Relaxed structures: Hf2PtCu

The outermost plane of Cu on both faces of a (110) film of Hf2PtCu was replaced by Mn, Zn or Au. The film has 16 atoms in its cell. They relaxed, at the in-plane lattice that an earlier step gave it.

A (110) film of Hf2PtCu, about 9 Å thick, relaxed in PBE:
16
Lattice="6.494 0 0 0 4.6795 0 0 0 20.0192" pbc="T T F"
Hf 1.631 0 6.467
Hf 4.863 0 6.467
Pt 3.247 2.34 6.629
Cu 0 2.34 6.719
Cu 0 0 8.718
Pt 3.247 0 8.677
Hf 1.603 2.34 8.89
Hf 4.891 2.34 8.89
Hf 1.603 0 11.129
Hf 4.891 0 11.129
Cu 0 2.34 11.301
Pt 3.247 2.34 11.342
Cu 0 0 13.3
Pt 3.247 0 13.39
Hf 1.631 2.34 13.552
Hf 4.863 2.34 13.552

A (110) film of Hf2PtCu, about 9 Å thick, with Mn for the outermost Cu, relaxed in PBE:
16
Lattice="6.494 0 0 0 4.6795 0 0 0 20.0853" pbc="T T F"
Hf 1.558 0 6.536
Hf 4.936 0 6.536
Pt 3.247 2.34 6.683
Mn 0 2.34 6.899
Cu 0 0 8.8
Pt 3.247 0 8.759
Hf 1.563 2.34 8.868
Hf 4.931 2.34 8.868
Hf 1.563 0 11.217
Hf 4.931 0 11.217
Cu 0 2.34 11.286
Pt 3.247 2.34 11.326
Mn 0 0 13.186
Pt 3.247 0 13.403
Hf 1.558 2.34 13.549
Hf 4.936 2.34 13.549

A (110) film of Hf2PtCu, about 9 Å thick, with Zn for the outermost Cu, relaxed in PBE:
16
Lattice="6.494 0 0 0 4.6795 0 0 0 20.0853" pbc="T T F"
Zn 0 2.34 6.253
Hf 1.616 0 6.579
Hf 4.878 0 6.579
Pt 3.247 2.34 6.668
Pt 3.247 0 8.83
Cu 0 0 8.876
Hf 1.58 2.34 8.872
Hf 4.914 2.34 8.872
Hf 1.58 0 11.213
Hf 4.914 0 11.213
Cu 0 2.34 11.209
Pt 3.247 2.34 11.255
Pt 3.247 0 13.418
Hf 1.616 2.34 13.506
Hf 4.878 2.34 13.506
Zn 0 0 13.833

A (110) film of Hf2PtCu, about 9 Å thick, with Au for the outermost Cu, relaxed in PBE:
16
Lattice="6.494 0 0 0 4.6795 0 0 0 20.0853" pbc="T T F"
Hf 1.658 0 6.381
Hf 4.836 0 6.381
Pt 3.247 2.34 6.635
Au 0 2.34 6.664
Pt 3.247 0 8.602
Cu 0 0 8.723
Hf 1.645 2.34 8.95
Hf 4.849 2.34 8.95
Hf 1.645 0 11.135
Hf 4.849 0 11.135
Cu 0 2.34 11.362
Pt 3.247 2.34 11.483
Au 0 0 13.421
Pt 3.247 0 13.45
Hf 1.658 2.34 13.704
Hf 4.836 2.34 13.704
